Relaxed structures: Mn2Co3Ni3

The amount of Zn in Mn2Co3Ni3 was varied, by putting it in place of one Ni atom (next to 4 Co, 4 Mn and 4 Ni) in cells of 32 and 16 atoms. In each cell the atoms and the lattice relaxed.

Mn2Co3Ni3 (P-4m2), spin-polarized, relaxed in PBE (Quantum ESPRESSO):
{"group": "P-4m2", "cell": {"a": 3.567, "c": 7.031}, "sites": [["Co", "1c", 0.5, 0.5, 0.5], ["Co", "2g", 0, 0.5, 0.2535], ["Mn", "1a", 0, 0, 0], ["Mn", "1d", 0, 0, 0.5], ["Ni", "1b", 0.5, 0.5, 0], ["Ni", "2g", 0, 0.5, 0.7499]]}

Mn2Co3Ni3 (P-4m2), spin-polarized, relaxed in vdW-DF-cx (SIESTA) (doubtful):
{"group": "P-4m2", "cell": {"a": 3.481, "c": 6.921}, "sites": [["Co", "1c", 0.5, 0.5, 0.5], ["Co", "2g", 0, 0.5, 0.2543], ["Mn", "1a", 0, 0, 0], ["Mn", "1d", 0, 0, 0.5], ["Ni", "1b", 0.5, 0.5, 0], ["Ni", "2g", 0, 0.5, 0.7482]]}

Zn substituting for Ni (next to 4 Co, 4 Mn and 4 Ni) in Mn2Co3Ni3 (P-4m2), 16.7% Zn, spin-polarized, relaxed in PBE (Quantum ESPRESSO) (doubtful):
{"group": "I-42m", "cell": {"a": 5.129, "c": 13.863}, "sites": [["Co", "4e", 0, 0, 0.2491], ["Co", "8i", 0.2451, 0.2451, 0.3715], ["Mn", "4c", 0, 0.5, 0], ["Mn", "4d", 0, 0.5, 0.25], ["Ni", "2b", 0, 0, 0.5], ["Ni", "8i", 0.2498, 0.2498, 0.6255], ["Zn", "2a", 0, 0, 0]]}

Zn substituting for Ni (next to 4 Co, 4 Mn and 4 Ni) in Mn2Co3Ni3 (P-4m2), 16.7% Zn, spin-polarized, relaxed in PBEsol (VASP) (doubtful):
{"group": "I-42m", "cell": {"a": 4.983, "c": 13.68}, "sites": [["Co", "4e", 0, 0, 0.2479], ["Co", "8i", 0.2467, 0.2467, 0.3715], ["Mn", "4c", 0, 0.5, 0], ["Mn", "4d", 0, 0.5, 0.25], ["Ni", "2b", 0, 0, 0.5], ["Ni", "8i", 0.2479, 0.2479, 0.6263], ["Zn", "2a", 0, 0, 0]]}

Zn substituting for Ni (next to 4 Co, 4 Mn and 4 Ni) in Mn2Co3Ni3 (P-4m2), 16.7% Zn, spin-polarized, relaxed in vdW-DF-cx (SIESTA) (doubtful):
{"group": "I-42m", "cell": {"a": 4.989, "c": 13.73}, "sites": [["Co", "4e", 0, 0, 0.2482], ["Co", "8i", 0.247, 0.247, 0.372], ["Mn", "4c", 0, 0.5, 0], ["Mn", "4d", 0, 0.5, 0.25], ["Ni", "2b", 0, 0, 0.5], ["Ni", "8i", 0.2484, 0.2484, 0.6262], ["Zn", "2a", 0, 0, 0]]}
